Relaxed structures from a DFT study of interstitial Ta in ZnTe (F-43m)

They can include metastable forms and reference structures, such as a clean host or a free molecule. Learned potentials proposed many of the starting structures, and made any amorphous part.

A periodic cell (TaTe27Zn27, charge -1), relaxed in HSE06:
55
Lattice="9.1221 0 -9.1221 0 9.1221 -9.1221 9.1221 9.1221 0" pbc="T T T"
Zn 12.184 12.167 -18.223
Te 13.719 13.694 -16.761
Te 10.648 10.656 -16.712
Te 16.733 16.736 -16.729
Zn 12.166 9.143 -15.199
Zn 9.149 12.176 -15.173
Zn 15.204 18.24 -15.206
Te 10.643 7.588 -13.705
Te 7.599 10.641 -13.692
Te 13.699 10.608 -13.688
Te 10.608 13.713 -13.651
Ta 13.677 13.689 -13.68
Te 16.755 13.692 -13.707
Te 13.675 16.783 -13.685
Zn 6.081 6.109 -12.161
Zn 12.159 6.091 -12.157
Zn 9.117 9.11 -12.184
Zn 15.207 9.14 -12.16
Zn 6.087 12.167 -12.158
Zn 12.128 12.133 -12.118
Zn 9.131 15.21 -12.137
Te 10.648 4.529 -10.654
Te 7.603 7.584 -10.648
Te 13.703 7.589 -10.644
Te 4.553 10.639 -10.647
Te 10.633 10.607 -10.637
Te 16.72 10.649 -10.643
Te 7.607 13.68 -10.638
Te 13.662 13.708 -10.599
Te 10.63 16.74 -10.629
Zn 9.125 0.029 -9.113
Zn 9.117 6.051 -9.126
Zn 6.064 9.107 -9.131
Zn 12.183 9.109 -9.118
Zn 9.127 12.166 -9.128
Zn 15.178 12.165 -9.141
Zn 6.109 15.203 -9.109
Zn 12.134 15.202 -9.128
Te 7.592 4.529 -7.593
Te 4.54 7.591 -7.601
Te 10.638 7.583 -7.614
Te 7.62 10.605 -7.623
Te 13.687 10.638 -7.599
Te 10.635 13.675 -7.605
Zn 3.04 3.046 -6.083
Zn 6.089 6.094 -6.087
Zn 12.155 6.107 -6.098
Zn 9.13 9.106 -6.068
Zn 6.129 12.123 -6.125
Zn 9.106 15.194 -6.103
Te 4.564 4.56 -4.562
Te 10.642 10.638 -4.562
Te 7.601 7.593 -4.543
Zn 9.1 12.16 -3.065
Zn 12.152 9.121 -3.038

A periodic cell (TaTe27Zn27, charge +5), relaxed in HSE06:
55
Lattice="9.1221 0 -9.1221 0 9.1221 -9.1221 9.1221 9.1221 0" pbc="T T T"
Te 10.733 10.618 -16.702
Te 13.72 13.635 -16.732
Te 16.73 16.62 -16.717
Zn 12.165 9.06 -15.133
Te 10.668 7.56 -13.656
Te 13.724 10.606 -13.703
Te 16.75 13.639 -13.701
Te 10.664 13.674 -13.661
Te 13.688 16.701 -13.664
Te 7.625 10.619 -13.586
Zn 9.194 9.06 -12.155
Ta 12.174 15.184 -12.152
Zn 6.366 6.101 -12.149
Zn 12.182 11.905 -12.145
Te 13.673 7.554 -10.655
Te 16.72 10.612 -10.722
Te 10.661 4.544 -10.646
Te 7.647 7.635 -10.576
Te 10.626 10.606 -10.599
Te 4.619 10.657 -10.582
Te 7.596 13.636 -10.603
Te 13.687 13.678 -10.64
Te 10.661 16.701 -10.64
Zn 9.182 6.05 -9.158
Zn 12.182 9.053 -9.169
Zn 12.163 3.075 -9.15
Zn 6.123 9.147 -9.078
Zn 9.131 12.149 -9.103
Zn 8.876 0.244 -8.858
Zn 6.336 2.777 -8.872
Zn 3.054 6.102 -8.838
Te 7.611 4.617 -7.594
Te 4.625 7.636 -7.555
Te 10.605 7.625 -7.622
Te 13.61 10.614 -7.606
Te 7.618 10.659 -7.586
Te 10.627 13.639 -7.574
Zn 6.349 0.244 -6.323
Zn 8.892 2.785 -6.309
Zn 12.181 6.098 -6.335
Zn 9.11 9.136 -6.096
Zn 6.098 12.149 -6.075
Zn 3.061 3.073 -6.034
Zn 6.046 6.05 -6.023
Zn 0.057 6.074 -6.025
Te 7.584 7.624 -4.603
Te 10.61 10.653 -4.598
Te 4.56 4.545 -4.54
Zn 3.055 0.278 -3.027
Zn 0.048 3.072 -3.026
Zn 6.054 3.076 -3.036
Zn 3.048 6.049 -3.034
Zn 8.87 6.097 -3.023
Zn 6.034 9.051 -3.028
Zn 6.042 6.07 -0.04

A periodic cell (TaTe27Zn27, charge +4, net moment 1 μB), relaxed in HSE06:
55
Lattice="9.1221 0 -9.1221 0 9.1221 -9.1221 9.1221 9.1221 0" pbc="T T T"
Te 10.628 10.618 -16.737
Te 16.724 16.721 -16.723
Te 13.698 13.666 -16.62
Te 10.658 7.59 -13.663
Te 7.597 10.658 -13.666
Te 13.682 10.715 -13.685
Ta 13.676 13.638 -13.686
Te 10.729 13.664 -13.672
Te 16.647 13.662 -13.7
Te 13.68 16.691 -13.686
Zn 9.109 9.115 -12.229
Zn 6.201 6.26 -12.067
Zn 11.999 12.006 -12.004
Te 10.657 4.564 -10.653
Te 13.667 7.589 -10.658
Te 7.589 13.668 -10.655
Te 13.664 13.661 -10.742
Te 7.671 7.647 -10.569
Te 10.565 10.553 -10.568
Te 16.734 10.623 -10.635
Te 4.576 10.659 -10.648
Te 10.641 16.721 -10.645
Zn 6.144 2.979 -9.086
Zn 9.12 5.996 -9.125
Zn 2.977 6.159 -9.066
Zn 6.009 9.116 -9.134
Zn 12.235 9.118 -9.112
Zn 9.122 12.239 -9.121
Zn 9.119 18.228 -9.125
Te 10.566 7.647 -7.682
Te 7.672 10.553 -7.681
Te 7.591 4.564 -7.59
Te 4.578 7.59 -7.585
Te 13.668 10.657 -7.596
Te 10.655 13.668 -7.592
Zn 12.045 6.277 -6.185
Zn 6.258 12.011 -6.226
Zn 6.149 0.066 -6.144
Zn 9.092 2.98 -6.139
Zn 3.06 3.066 -6.063
Zn 6.066 6.062 -6.063
Zn 0.058 6.157 -6.143
Zn 2.983 9.09 -6.136
Zn 9.133 9.119 -6.016
Te 4.56 4.559 -4.562
Te 7.588 7.589 -4.581
Te 10.649 10.656 -4.58
Zn 6.063 3.067 -3.059
Zn 3.06 6.063 -3.057
Zn 2.976 0.065 -2.975
Zn 0.04 2.98 -2.981
Zn 9.07 6.153 -2.981
Zn 6.14 9.087 -2.987
Zn 6.146 6.156 -0.052
Zn 2.983 2.982 -0.027

A periodic cell (TaTe27Zn27, charge +4, net moment 1 μB), relaxed in DD-RSH-CAM:
55
Lattice="9.1221 0 -9.1221 0 9.1221 -9.1221 9.1221 9.1221 0" pbc="T T T"
Te 10.63 10.62 -16.737
Te 16.721 16.718 -16.719
Te 13.7 13.671 -16.607
Te 10.66 7.59 -13.664
Te 7.595 10.661 -13.667
Te 13.683 10.729 -13.684
Ta 13.677 13.647 -13.685
Te 10.743 13.669 -13.671
Te 16.633 13.667 -13.7
Te 13.68 16.671 -13.686
Zn 9.108 9.114 -12.236
Zn 6.223 6.278 -12.045
Zn 11.982 11.986 -11.987
Te 13.663 13.666 -10.756
Te 10.66 4.561 -10.655
Te 13.668 7.588 -10.66
Te 7.588 13.669 -10.656
Te 10.551 10.537 -10.553
Te 16.732 10.625 -10.637
Te 4.574 10.662 -10.65
Te 10.645 16.718 -10.648
Te 7.689 7.663 -10.549
Zn 6.137 2.986 -9.092
Zn 9.119 5.982 -9.126
Zn 2.985 6.152 -9.071
Zn 6 9.115 -9.135
Zn 12.243 9.118 -9.112
Zn 9.122 12.244 -9.121
Zn 9.118 18.224 -9.126
Te 10.547 7.662 -7.702
Te 7.685 10.538 -7.697
Te 7.588 4.562 -7.587
Te 4.577 7.589 -7.583
Te 13.669 10.66 -7.594
Te 10.657 13.669 -7.59
Zn 12.022 6.296 -6.207
Zn 6.276 11.991 -6.243
Zn 6.142 0.06 -6.137
Zn 9.098 2.986 -6.133
Zn 3.06 3.065 -6.063
Zn 0.054 6.149 -6.136
Zn 6.066 6.062 -6.063
Zn 2.988 9.095 -6.13
Zn 9.133 9.118 -6.01
Te 4.56 4.561 -4.562
Te 7.587 7.588 -4.581
Te 10.65 10.658 -4.579
Zn 6.063 3.066 -3.059
Zn 3.059 6.062 -3.057
Zn 2.982 0.059 -2.982
Zn 0.034 2.985 -2.987
Zn 9.074 6.146 -2.988
Zn 6.135 9.091 -2.993
Zn 2.99 2.988 -0.021
Zn 6.138 6.148 -0.048

A periodic cell (TaTe27Zn27, charge +3, net moment 2 μB), relaxed in DD-RSH-CAM:
55
Lattice="9.1221 0 -9.1221 0 9.1221 -9.1221 9.1221 9.1221 0" pbc="T T T"
Te 10.631 10.641 -16.735
Te 13.706 13.667 -16.663
Te 16.729 16.729 -16.73
Zn 12.123 9.13 -15.239
Te 10.66 7.592 -13.684
Te 7.592 10.653 -13.672
Te 13.684 10.756 -13.684
Te 10.693 13.668 -13.664
Ta 13.684 13.661 -13.685
Te 16.671 13.665 -13.706
Te 13.684 16.656 -13.683
Zn 9.11 9.107 -12.236
Zn 6.22 6.216 -12.033
Zn 11.967 12.047 -11.972
Te 10.658 4.564 -10.659
Te 13.686 7.591 -10.662
Te 4.568 10.654 -10.652
Te 13.661 13.668 -10.702
Te 7.676 7.651 -10.566
Te 10.566 10.524 -10.564
Te 16.732 10.643 -10.634
Te 7.596 13.666 -10.649
Te 10.635 16.729 -10.639
Zn 9.12 0.005 -9.123
Zn 6.121 3.01 -9.101
Zn 9.123 5.998 -9.122
Zn 2.989 6.129 -9.093
Zn 6.003 9.106 -9.135
Zn 12.241 9.107 -9.109
Zn 9.124 12.208 -9.123
Te 10.572 7.647 -7.679
Te 7.68 10.523 -7.686
Te 7.586 4.565 -7.586
Te 4.557 7.593 -7.583
Te 13.675 10.654 -7.592
Te 10.648 13.666 -7.597
Zn 6.281 12.041 -6.271
Zn 12.026 6.219 -6.206
Zn 6.131 0.039 -6.128
Zn 9.102 3.008 -6.119
Zn 3.054 3.062 -6.068
Zn 0.029 6.127 -6.13
Zn 6.066 6.076 -6.066
Zn 9.137 9.105 -6.012
Te 4.561 4.56 -4.562
Te 7.584 7.593 -4.563
Te 10.651 10.652 -4.573
Zn 6.069 3.062 -3.053
Zn 3.057 6.076 -3.056
Zn 2.992 0.039 -2.993
Zn 0.022 3.007 -3.003
Zn 9.093 6.128 -2.992
Zn 6.123 9.125 -3.004
Zn 3.003 3.011 -0.017
Zn 6.134 6.127 -0.028

A periodic cell (TaTe27Zn27, charge +2, net moment 3 μB), relaxed in DD-RSH-CAM:
55
Lattice="9.1221 0 -9.1221 0 9.1221 -9.1221 9.1221 9.1221 0" pbc="T T T"
Te 10.636 10.632 -16.732
Te 13.69 13.68 -16.684
Te 16.729 16.727 -16.73
Zn 9.121 12.137 -15.227
Te 10.651 7.588 -13.685
Te 7.593 10.647 -13.682
Te 13.684 10.681 -13.683
Te 10.684 13.68 -13.676
Ta 13.684 13.683 -13.683
Te 16.682 13.678 -13.691
Te 13.683 16.682 -13.684
Zn 9.122 9.121 -12.222
Zn 6.207 6.215 -12.038
Zn 12.033 12.04 -12.03
Te 10.653 4.553 -10.655
Te 13.685 7.588 -10.654
Te 4.562 10.648 -10.653
Te 7.595 13.676 -10.651
Te 13.676 13.679 -10.683
Te 7.672 7.659 -10.571
Te 10.582 10.568 -10.584
Te 16.73 10.632 -10.636
Te 10.637 16.727 -10.637
Zn 6.108 3.014 -9.117
Zn 9.123 6.011 -9.122
Zn 3.008 6.112 -9.112
Zn 6.02 9.121 -9.122
Zn 12.223 9.121 -9.123
Zn 9.123 12.213 -9.122
Te 10.572 7.657 -7.675
Te 7.66 10.568 -7.665
Te 7.591 4.553 -7.59
Te 4.558 7.588 -7.592
Te 13.68 10.647 -7.593
Te 10.649 13.676 -7.595
Zn 12.04 6.217 -6.206
Zn 6.214 12.04 -6.213
Zn 6.113 0.013 -6.112
Zn 3.05 3.054 -6.073
Zn 0.01 6.113 -6.114
Zn 6.073 6.076 -6.072
Zn 3.014 9.122 -6.107
Zn 9.123 9.121 -6.024
Te 4.561 4.558 -4.562
Te 7.593 7.588 -4.561
Te 10.65 10.647 -4.565
Zn 3.01 0.012 -3.011
Zn 0.004 3.013 -3.016
Zn 6.074 3.054 -3.049
Zn 3.051 6.076 -3.05
Zn 9.114 6.113 -3.008
Zn 6.111 9.12 -3.013
Zn 0.001 0 0
Zn 3.017 3.015 -0.003
Zn 6.115 6.113 -0.01

A periodic cell (TaTe27Zn27, charge +1, net moment 2 μB), relaxed in DD-RSH-CAM:
55
Lattice="9.1221 0 -9.1221 0 9.1221 -9.1221 9.1221 9.1221 0" pbc="T T T"
Zn 12.155 12.152 -18.216
Zn 15.209 15.209 -18.22
Te 10.633 10.626 -16.732
Te 16.723 16.727 -16.724
Te 13.692 13.66 -16.648
Zn 12.159 9.152 -15.206
Zn 9.152 12.153 -15.208
Te 10.657 7.594 -13.691
Te 7.608 10.662 -13.677
Te 13.68 10.73 -13.688
Te 16.734 13.649 -13.723
Te 10.721 13.66 -13.673
Ta 13.704 13.725 -13.664
Te 13.664 16.8 -13.698
Zn 9.094 9.088 -12.212
Zn 15.206 9.152 -12.165
Zn 9.147 15.21 -12.16
Zn 6.113 6.175 -12.14
Zn 12.044 12.048 -12.002
Te 10.66 4.542 -10.649
Te 7.612 7.583 -10.631
Te 13.697 7.591 -10.65
Te 10.57 10.54 -10.592
Te 16.728 10.632 -10.638
Te 4.564 10.662 -10.638
Te 13.641 13.649 -10.639
Te 7.603 13.691 -10.643
Te 10.639 16.728 -10.642
Zn 6.03 9.089 -9.152
Zn 9.106 6.01 -9.139
Zn 3.017 6.105 -9.118
Zn 12.209 9.104 -9.113
Zn 15.219 12.145 -9.125
Zn 9.119 12.19 -9.127
Te 10.583 7.611 -7.665
Te 7.649 10.543 -7.678
Te 7.596 4.542 -7.584
Te 4.553 7.594 -7.588
Te 13.675 10.652 -7.604
Te 10.639 13.677 -7.606
Zn 6.247 12.054 -6.199
Zn 6.119 0.042 -6.114
Zn 3.043 3.058 -6.08
Zn 0.006 6.105 -6.104
Zn 6.082 6.084 -6.076
Zn 12.101 6.254 -6.14
Zn 9.131 9.105 -6.043
Te 4.561 4.561 -4.562
Te 7.598 7.591 -4.551
Te 10.639 10.652 -4.574
Zn 3.001 0.043 -3.004
Zn 6.082 3.062 -3.039
Zn 3.047 6.083 -3.041
Zn 9.12 12.141 -3.024
Zn 9.117 9.114 -0.003

A periodic cell (TaTe27Zn27, net moment 1 μB), relaxed in DD-RSH-CAM:
55
Lattice="9.1221 0 -9.1221 0 9.1221 -9.1221 9.1221 9.1221 0" pbc="T T T"
Zn 12.177 12.18 -18.223
Te 10.642 10.667 -16.723
Te 13.755 13.659 -16.716
Te 16.737 16.749 -16.734
Zn 12.174 9.189 -15.19
Zn 9.137 12.175 -15.191
Te 10.654 7.596 -13.712
Te 7.604 10.65 -13.682
Te 13.686 10.769 -13.686
Ta 13.68 13.732 -13.684
Te 16.723 13.657 -13.746
Te 13.687 16.804 -13.68
Te 10.637 13.661 -13.618
Zn 12.169 6.099 -12.166
Zn 9.092 9.077 -12.208
Zn 15.194 9.189 -12.176
Zn 18.229 12.173 -12.175
Zn 6.103 6.119 -12.143
Zn 9.129 15.212 -12.124
Zn 12.015 12.101 -12.016
Te 10.657 4.551 -10.658
Te 13.714 7.597 -10.655
Te 7.604 7.56 -10.641
Te 10.595 10.517 -10.598
Te 4.558 10.651 -10.641
Te 16.725 10.665 -10.642
Te 7.613 13.666 -10.631
Te 13.621 13.66 -10.639
Te 10.63 16.75 -10.631
Zn 6.033 9.075 -9.156
Zn 9.123 0.037 -9.12
Zn 9.121 6.034 -9.124
Zn 12.209 9.078 -9.094
Zn 9.125 12.143 -9.126
Zn 15.194 12.174 -9.136
Zn 6.122 15.209 -9.111
Zn 12.122 15.208 -9.129
Te 7.653 10.512 -7.66
Te 7.587 4.552 -7.588
Te 4.53 7.597 -7.59
Te 10.639 7.559 -7.61
Te 13.681 10.65 -7.606
Te 10.63 13.663 -7.613
Zn 6.24 12.09 -6.231
Zn 6.101 0.022 -6.101
Zn 3.04 3.05 -6.083
Zn 6.078 6.099 -6.077
Zn 12.136 6.13 -6.096
Zn 9.114 15.207 -6.117
Zn 9.153 9.076 -6.041
Te 4.561 4.559 -4.561
Te 10.637 10.65 -4.567
Te 7.59 7.599 -4.535
Zn 3.018 0.023 -3.024
Zn 6.085 3.05 -3.036

A periodic cell (TaTe27Zn27, charge -1), relaxed in DD-RSH-CAM:
55
Lattice="9.1221 0 -9.1221 0 9.1221 -9.1221 9.1221 9.1221 0" pbc="T T T"
Zn 12.19 12.173 -18.217
Te 10.65 10.658 -16.712
Te 13.719 13.697 -16.737
Te 16.736 16.743 -16.731
Zn 12.171 9.148 -15.193
Zn 9.154 12.18 -15.168
Zn 15.199 18.232 -15.201
Te 10.64 7.589 -13.703
Te 7.599 10.639 -13.688
Te 13.696 10.635 -13.683
Ta 13.681 13.694 -13.681
Te 16.732 13.695 -13.707
Te 13.675 16.754 -13.685
Te 10.633 13.712 -13.649
Zn 12.158 6.094 -12.157
Zn 9.116 9.107 -12.187
Zn 15.203 9.145 -12.164
Zn 6.087 12.165 -12.157
Zn 12.158 18.234 -12.165
Zn 6.097 6.12 -12.145
Zn 12.117 12.119 -12.109
Zn 9.138 15.208 -12.138
Te 10.65 4.532 -10.655
Te 7.608 7.586 -10.641
Te 13.701 7.591 -10.642
Te 4.555 10.638 -10.648
Te 10.632 10.602 -10.637
Te 16.72 10.651 -10.642
Te 7.609 13.676 -10.637
Te 13.66 13.706 -10.625
Te 10.629 16.747 -10.626
Zn 9.125 0.035 -9.112
Zn 9.118 6.042 -9.128
Zn 6.059 9.105 -9.133
Zn 12.184 9.107 -9.117
Zn 9.127 12.161 -9.127
Zn 15.174 12.169 -9.147
Zn 6.108 15.203 -9.104
Zn 12.137 15.2 -9.136
Te 7.592 4.535 -7.593
Te 4.542 7.592 -7.603
Te 10.631 7.583 -7.619
Te 7.617 10.598 -7.623
Te 13.683 10.637 -7.6
Te 10.636 13.673 -7.607
Zn 6.088 6.095 -6.086
Zn 12.14 6.117 -6.114
Zn 9.131 9.105 -6.066
Zn 6.14 12.111 -6.136
Zn 12.161 12.165 -6.084
Zn 9.101 15.193 -6.102
Te 4.562 4.56 -4.561
Te 10.642 10.637 -4.563
Te 7.604 7.595 -4.546
Zn 9.094 12.165 -3.07

A periodic cell (TaTe27Zn27, charge +5), relaxed in DD-RSH-CAM:
55
Lattice="9.1221 0 -9.1221 0 9.1221 -9.1221 9.1221 9.1221 0" pbc="T T T"
Te 10.741 10.618 -16.7
Te 13.722 13.632 -16.73
Te 16.73 16.613 -16.717
Zn 12.167 9.058 -15.132
Te 10.668 7.558 -13.655
Te 13.727 10.607 -13.706
Te 16.748 13.637 -13.704
Te 10.664 13.676 -13.661
Te 13.689 16.704 -13.664
Te 7.626 10.619 -13.579
Zn 9.195 9.058 -12.153
Ta 12.175 15.188 -12.152
Zn 6.375 6.102 -12.147
Zn 12.182 11.897 -12.145
Te 13.672 7.553 -10.655
Te 16.718 10.612 -10.73
Te 10.661 4.543 -10.647
Te 7.648 7.641 -10.57
Te 10.623 10.608 -10.596
Te 4.624 10.657 -10.577
Te 7.598 13.633 -10.6
Te 13.688 13.68 -10.639
Te 10.661 16.704 -10.639
Zn 9.182 6.049 -9.159
Zn 12.179 9.05 -9.171
Zn 12.163 3.074 -9.15
Zn 6.126 9.149 -9.075
Zn 9.13 12.147 -9.103
Zn 8.886 0.234 -8.868
Zn 6.324 2.788 -8.885
Zn 3.057 6.103 -8.83
Te 7.611 4.622 -7.594
Te 4.631 7.641 -7.554
Te 10.599 7.629 -7.623
Te 13.603 10.614 -7.607
Te 7.619 10.663 -7.585
Te 10.625 13.637 -7.576
Zn 6.339 0.235 -6.313
Zn 8.905 2.796 -6.296
Zn 12.179 6.098 -6.343
Zn 9.107 9.137 -6.099
Zn 6.099 12.147 -6.077
Zn 3.059 3.072 -6.035
Zn 6.045 6.048 -6.023
Zn 0.057 6.07 -6.025
Te 7.584 7.628 -4.608
Te 10.606 10.653 -4.603
Te 4.56 4.544 -4.54
Zn 3.055 0.287 -3.027
Zn 0.048 3.071 -3.029
Zn 6.054 3.075 -3.034
Zn 3.047 6.046 -3.034
Zn 8.861 6.097 -3.026
Zn 6.032 9.047 -3.032
Zn 6.041 6.066 -0.041
